Computed properties of Pt4ZnGa3Ge4 (P-43m)

This crystal was built from PtGaGe (F-43m) by replacing 25% of the Ga by Al in an ordered pattern, then replacing Al by Zn.

How was it computed?
r2SCAN: meta-GGA DFT, gave the structure
HSE06: hybrid DFT, relaxed for itself
PBEsol: plane-wave DFT, relaxed for itself
MACE-MPA-0: machine-learned potential, relaxed for itself

Computing times, on virtual CPUs of a shared Intel Xeon server
Method | k-points | One run
r2SCAN | 6×6×6 | 2.9 min on 1 CPU
PBEsol | 6×6×6 | 1.7 min on 1 CPU
r2SCAN+SOC | 6×6×6 | 5 min on 2 CPUs
HSE06 | 6×6×6 | 3.4 min on 12 CPUs
MACE-MPA-0 | n/a | under 1 s on 1 CPU
One run is the wall time to compute the 12-atom cell from scratch, at fixed geometry with those k-points, plus any analysis of its bands, orbitals and charges, which differs between methods.

HSE06 tends to make a metal's bands too wide and its moments too large, so a GGA is often nearer to measurement. The density of states is a broadened average over interpolated bands, and can be 20% or more from the value at the Fermi level itself.

Where are the atoms?
The crystal is cubic (P-43m). Its primitive cell in POSCAR format:
Pt4ZnGa3Ge4
1.0
0 4.2139 -4.2139
0 4.2139 4.2139
5.9593 0 0
Zn Ga Ge Pt
1 3 4 4
Direct
0.25 0.25 0.25
0.25 0.75 0.75
0.75 0.25 0.75
0.75 0.75 0.25
0.75 0.75 0.75
0.75 0.25 0.25
0.25 0.75 0.25
0.25 0.25 0.75
0.9983 0.9983 0.9983
0.9983 0.5017 0.5017
0.5017 0.9983 0.5017
0.5017 0.5017 0.9983

What is known of its stability?
At 0 K, r2SCAN finds no imaginary vibration at the zone centre.

What does the calculation predict?
Formation energy (eV/atom): r2SCAN gives −0.467, HSE06 gives −0.544, PBEsol gives −0.470, MACE-MPA-0 gives −0.459
Volume per atom (Å³): r2SCAN gives 17.64, HSE06 gives 17.67, PBEsol gives 17.50, MACE-MPA-0 gives 18.03
Bulk modulus (GPa): PBEsol gives 132, MACE-MPA-0 gives 98
Density of states within 0.4 eV of E_F (states/eV per atom): r2SCAN gives 0.31, HSE06 gives 0.28, PBEsol gives 0.32
Highest phonon at Γ (cm⁻¹): r2SCAN gives 198, PBEsol gives 201, MACE-MPA-0 gives 183

It has no band gap in r2SCAN. It has none in HSE06 either.